Crystal record: LaFeSn2 (Cmcm)

LaFeSn2 was built from LaNiSn2 (Cmcm) by replacing Ni by Fe.

We optimised the atoms and lattice with plane-wave r2SCAN in VASP, keeping the symmetry. We then ran MS-PBEl (VASP) on the result. For comparison we relaxed it with PBEsol (VASP) and the machine-learned potential MACE-MPA-0.

Computing times, on virtual CPUs of a shared AMD EPYC server
Method | k-points | One run
r2SCAN (VASP) | 8×8×8 | not given
PBEsol (VASP) | 8×8×8 | not given
MS-PBEl (VASP) | 8×8×8 | not given
MACE-MPA-0 | n/a | under 1 s on 1 CPU
PBEsol+DMFT (w2dynamics) | 8×8×8 | 15 min on 8 CPUs
One run is the wall time to compute the 8-atom cell from scratch, at fixed geometry with those k-points, plus any analysis of its bands, orbitals and charges, which differs between methods. DMFT's k-points and times are for primitive cells, which can have fewer atoms, and one run covers its bands and all the iterations of its loop.

A machine-learned potential finds that this structure, once disturbed, distorts and gains at least 21 meV per atom. r2SCAN tends to overstate a metal's moments. MS-PBEl is a meta-GGA “made simple”, meant for molecules on metals. The density of states is a broadened average over interpolated bands, and can be 20% or more from the value at the Fermi level itself. Bulk LaFeSn2 was computed with parallel spins. At its relaxed geometry under PBEsol, one antiparallel start ends within 15 meV per magnetic atom, so the true order is left open. That test may not hold for r2SCAN, which finds much larger moments.

data_LaFeSn2
_symmetry_space_group_name_H-M 'Cmcm'
_symmetry_Int_Tables_number 63
_cell_length_a 4.718
_cell_length_b 17.723
_cell_length_c 4.801
_cell_angle_alpha 90
_cell_angle_beta 90
_cell_angle_gamma 90
loop_
_atom_site_label
_atom_site_fract_x
_atom_site_fract_y
_atom_site_fract_z
Fe1 0 0.6901 0.25
Sn1 0 0.5476 0.25
Sn2 0 0.2528 0.25
La1 0 0.1075 0.75

Formation energy (eV/atom): r2SCAN gives −0.388, PBEsol gives −0.407, MACE-MPA-0 gives −0.378
Spin moment per atom (μB): r2SCAN gives 0.63, PBEsol gives 0.37, MS-PBEl gives 0.61
Volume per atom (Å³): r2SCAN gives 25.09, PBEsol gives 23.38, MACE-MPA-0 gives 24.64
Density of states at E_F (states/eV per atom): r2SCAN gives 0.53, PBEsol gives 1.13, MS-PBEl gives 0.61

It has no band gap in r2SCAN. Dynamical mean-field theory (PBEsol+DMFT in w2dynamics; U = 6.6 eV and J = 0.82 eV on Fe d; no 4f states) describes the paramagnet at 600 K. Such results depend on U and J. The paramagnet is a metal whose quasiparticles are damped, so its mass enhancement is rough. It has a mass enhancement of 3.2 and unscreened d moments of up to 1.7 μB.

At 0 K, MACE-MPA-0 finds a vibration that is very soft or unstable.